Relaxed structures: Nb5Rh

In Nb5Rh, a fraction x of the Rh atoms was replaced by Cu. Every composition used one cell of 12 atoms with 2 of these sites, and the atoms and the lattice relaxed.

Nb5Rh (P2/m), relaxed in r2SCAN (our DFT code):
{"group": "P2/m", "cell": {"a": 4.602, "b": 3.27, "c": 7.224, "beta": 108.5}, "sites": [["Nb", "1a", 0, 0, 0], ["Nb", "2m", 0.3358, 0, 0.6714], ["Nb", "2n", 0.1639, 0.5, 0.3281], ["Rh", "1e", 0.5, 0.5, 0]]}

Nb5Rh (P2/m), relaxed in PBEsol (our DFT code):
{"group": "P2/m", "cell": {"a": 4.562, "b": 3.245, "c": 7.162, "beta": 108.51}, "sites": [["Nb", "1a", 0, 0, 0], ["Nb", "2m", 0.3355, 0, 0.6708], ["Nb", "2n", 0.1637, 0.5, 0.3279], ["Rh", "1e", 0.5, 0.5, 0]]}

Nb5Rh (P2/m), relaxed in GAM (VASP):
{"group": "P2/m", "cell": {"a": 4.639, "b": 3.288, "c": 7.26, "beta": 108.61}, "sites": [["Nb", "1a", 0, 0, 0], ["Nb", "2m", 0.3352, 0, 0.6701], ["Nb", "2n", 0.1652, 0.5, 0.3303], ["Rh", "1e", 0.5, 0.5, 0]]}

Nb5Rh (P2/m), relaxed in r2SCAN+SOC (our DFT code):
{"group": "P2/m", "cell": {"a": 4.602, "b": 3.271, "c": 7.224, "beta": 108.52}, "sites": [["Nb", "1a", 0, 0, 0], ["Nb", "2m", 0.3359, 0, 0.6714], ["Nb", "2n", 0.1638, 0.5, 0.3281], ["Rh", "1e", 0.5, 0.5, 0]]}

Nb5Rh (P2/m), relaxed in HSE06 (our DFT code):
{"group": "P2/m", "cell": {"a": 4.574, "b": 3.251, "c": 7.212, "beta": 108.4}, "sites": [["Nb", "1a", 0, 0, 0], ["Nb", "2m", 0.3359, 0, 0.6715], ["Nb", "2n", 0.1639, 0.5, 0.3281], ["Rh", "1e", 0.5, 0.5, 0]]}

Nb5Rh (P2/m), relaxed in HISS+SOC (our DFT code):
{"group": "P2/m", "cell": {"a": 4.572, "b": 3.249, "c": 7.218, "beta": 108.41}, "sites": [["Nb", "1a", 0, 0, 0], ["Nb", "2m", 0.3362, 0, 0.672], ["Nb", "2n", 0.1642, 0.5, 0.3286], ["Rh", "1e", 0.5, 0.5, 0]]}

Nb10CuRh (C2/m), relaxed in PBEsol (our DFT code):
{"group": "C2/m", "cell": {"a": 9.058, "b": 6.57, "c": 7.103, "beta": 108.65}, "sites": [["Cu", "2a", 0, 0, 0], ["Nb", "4e", 0.25, 0.25, 0], ["Nb", "4i", 0.1664, 0, 0.6735], ["Nb", "4i", 0.1705, 0.5, 0.6752], ["Nb", "8j", 0.083, 0.2527, 0.3295], ["Rh", "2b", 0, 0.5, 0]]}

Nb10CuRh (C2/m), relaxed in GAM (VASP):
{"group": "C2/m", "cell": {"a": 9.221, "b": 6.658, "c": 7.206, "beta": 108.73}, "sites": [["Cu", "2a", 0, 0, 0], ["Nb", "4e", 0.25, 0.25, 0], ["Nb", "4i", 0.1663, 0, 0.6699], ["Nb", "4i", 0.1691, 0.5, 0.6719], ["Nb", "8j", 0.0828, 0.2521, 0.3293], ["Rh", "2b", 0, 0.5, 0]]}

Nb10CuRh (C2/m), relaxed in r2SCAN+SOC (our DFT code):
{"group": "C2/m", "cell": {"a": 9.14, "b": 6.629, "c": 7.159, "beta": 108.71}, "sites": [["Cu", "2a", 0, 0, 0], ["Nb", "4e", 0.25, 0.25, 0], ["Nb", "4i", 0.1662, 0, 0.673], ["Nb", "4i", 0.1708, 0.5, 0.6754], ["Nb", "8j", 0.0829, 0.253, 0.3286], ["Rh", "2b", 0, 0.5, 0]]}

Nb10CuRh (C2/m), relaxed in HSE06 (our DFT code):
{"group": "C2/m", "cell": {"a": 9.11, "b": 6.604, "c": 7.142, "beta": 108.72}, "sites": [["Cu", "2a", 0, 0, 0], ["Nb", "4e", 0.25, 0.25, 0], ["Nb", "4i", 0.1661, 0, 0.6724], ["Nb", "4i", 0.1708, 0.5, 0.6758], ["Nb", "8j", 0.0832, 0.2538, 0.3289], ["Rh", "2b", 0, 0.5, 0]]}

Nb10CuRh (C2/m), relaxed in HISS+SOC (our DFT code):
{"group": "C2/m", "cell": {"a": 9.093, "b": 6.602, "c": 7.157, "beta": 108.68}, "sites": [["Cu", "2a", 0, 0, 0], ["Nb", "4e", 0.25, 0.25, 0], ["Nb", "4i", 0.1658, 0, 0.6714], ["Nb", "4i", 0.1708, 0.5, 0.6759], ["Nb", "8j", 0.0829, 0.254, 0.3275], ["Rh", "2b", 0, 0.5, 0]]}

Nb5Cu (P2/m), relaxed in r2SCAN (our DFT code):
{"group": "P2/m", "cell": {"a": 4.525, "b": 3.378, "c": 7.052, "beta": 108.69}, "sites": [["Cu", "1e", 0.5, 0.5, 0], ["Nb", "1a", 0, 0, 0], ["Nb", "2m", 0.3342, 0, 0.669], ["Nb", "2n", 0.1617, 0.5, 0.3232]]}

Nb5Cu (P2/m), relaxed in PBEsol (our DFT code):
{"group": "P2/m", "cell": {"a": 4.482, "b": 3.344, "c": 7.007, "beta": 108.64}, "sites": [["Cu", "1e", 0.5, 0.5, 0], ["Nb", "1a", 0, 0, 0], ["Nb", "2m", 0.3343, 0, 0.669], ["Nb", "2n", 0.1618, 0.5, 0.3236]]}

Nb5Cu (P2/m), relaxed in r2SCAN+SOC (our DFT code):
{"group": "P2/m", "cell": {"a": 4.527, "b": 3.379, "c": 7.049, "beta": 108.73}, "sites": [["Cu", "1e", 0.5, 0.5, 0], ["Nb", "1a", 0, 0, 0], ["Nb", "2m", 0.3342, 0, 0.6689], ["Nb", "2n", 0.1617, 0.5, 0.3232]]}

Nb5Cu (P2/m), relaxed in HISS+SOC (our DFT code):
{"group": "P2/m", "cell": {"a": 4.535, "b": 3.359, "c": 7.037, "beta": 108.78}, "sites": [["Cu", "1e", 0.5, 0.5, 0], ["Nb", "1a", 0, 0, 0], ["Nb", "2m", 0.3329, 0, 0.6664], ["Nb", "2n", 0.1618, 0.5, 0.3234]]}
